Relaxed structures: Li16Nb2N8O

One point defect at a time was put into Li16Nb2N8O: N interstitial; F interstitial. The perfect cell has 27 atoms. Its lattice was held, and the atoms relaxed.

A neutral F interstitial in Li16Nb2N8O (R-3), 27-atom cell, spin-polarized, relaxed in PBE (VASP):
{"group": "R-3", "cell": {"a": 5.974, "c": 25.443}, "sites": [["F", "3b", 0, 0, 0.5], ["Li", "6c", 0, 0, 0.0765], ["Li", "6c", 0, 0, 0.4206], ["Li", "18f", 0.0048, 0.636, 0.3097], ["Li", "18f", 0.0239, 0.6246, 0.8098], ["N", "6c", 0, 0, 0.329], ["N", "18f", 0.0111, 0.3735, 0.4393], ["Nb", "6c", 0, 0, 0.2519], ["O", "3a", 0, 0, 0]]}
